Relaxed structures: Ru3P2

One point defect at a time was put into Ru3P2: P vacancy; Ru-on-P antisite. The perfect cell has 30 atoms. Its lattice was held, and the atoms relaxed.

A neutral P vacancy in Ru3P2 (P-3m1), 30-atom cell, relaxed in r2SCAN (our DFT code):
{"group": "P31m", "cell": {"a": 6.566, "c": 11.055}, "sites": [["P", "1a", 0, 0, 0.0882], ["P", "2b", "1/3", "2/3", 0.119], ["P", "2b", "1/3", "2/3", 0.6125], ["P", "3c", 0, 0.3336, 0.3848], ["P", "3c", 0, 0.3402, 0.8731], ["Ru", "1a", 0, 0, 0.3573], ["Ru", "1a", 0, 0, 0.8583], ["Ru", "2b", "1/3", "2/3", 0.3328], ["Ru", "2b", "1/3", "2/3", 0.8169], ["Ru", "3c", 0, 0.2475, 0.6629], ["Ru", "3c", 0, 0.3145, 0.1714], ["Ru", "3c", 0, 0.6257, 0.5147], ["Ru", "3c", 0, 0.638, 0.9996]]}

A neutral P vacancy in Ru3P2 (P-3m1), 30-atom cell, relaxed in PBEsol (Quantum ESPRESSO):
{"group": "P31m", "cell": {"a": 6.564, "c": 10.851}, "sites": [["P", "1a", 0, 0, 0.0913], ["P", "2b", "1/3", "2/3", 0.1173], ["P", "2b", "1/3", "2/3", 0.611], ["P", "3c", 0, 0.3328, 0.3874], ["P", "3c", 0, 0.3391, 0.8765], ["Ru", "1a", 0, 0, 0.3554], ["Ru", "1a", 0, 0, 0.8571], ["Ru", "2b", "1/3", "2/3", 0.334], ["Ru", "2b", "1/3", "2/3", 0.8181], ["Ru", "3c", 0, 0.2492, 0.661], ["Ru", "3c", 0, 0.3167, 0.1706], ["Ru", "3c", 0, 0.6286, 0.5134], ["Ru", "3c", 0, 0.6407, 0.9983]]}

A neutral Ru-on-P antisite in Ru3P2 (P-3m1), 30-atom cell, relaxed in r2SCAN (our DFT code):
{"group": "P31m", "cell": {"a": 6.566, "c": 11.055}, "sites": [["P", "1a", 0, 0, 0.1143], ["P", "2b", "1/3", "2/3", 0.1168], ["P", "2b", "1/3", "2/3", 0.6144], ["P", "3c", 0, 0.3324, 0.8879], ["P", "3c", 0, 0.3329, 0.3807], ["Ru", "1a", 0, 0, 0.3387], ["Ru", "1a", 0, 0, 0.5985], ["Ru", "1a", 0, 0, 0.8301], ["Ru", "2b", "1/3", "2/3", 0.329], ["Ru", "2b", "1/3", "2/3", 0.8324], ["Ru", "3c", 0, 0.3307, 0.1686], ["Ru", "3c", 0, 0.3423, 0.6726], ["Ru", "3c", 0, 0.64, 0.5014], ["Ru", "3c", 0, 0.6674, 0.9999]]}

A neutral Ru-on-P antisite in Ru3P2 (P-3m1), 30-atom cell, relaxed in PBEsol (Quantum ESPRESSO):
{"group": "P31m", "cell": {"a": 6.564, "c": 10.851}, "sites": [["P", "1a", 0, 0, 0.1124], ["P", "2b", "1/3", "2/3", 0.1144], ["P", "2b", "1/3", "2/3", 0.6126], ["P", "3c", 0, 0.3318, 0.3834], ["P", "3c", 0, 0.3326, 0.8905], ["Ru", "1a", 0, 0, 0.3378], ["Ru", "1a", 0, 0, 0.5983], ["Ru", "1a", 0, 0, 0.831], ["Ru", "2b", "1/3", "2/3", 0.33], ["Ru", "2b", "1/3", "2/3", 0.8332], ["Ru", "3c", 0, 0.3312, 0.1676], ["Ru", "3c", 0, 0.343, 0.6718], ["Ru", "3c", 0, 0.6438, 0.5003], ["Ru", "3c", 0, 0.6673, 0.9998]]}
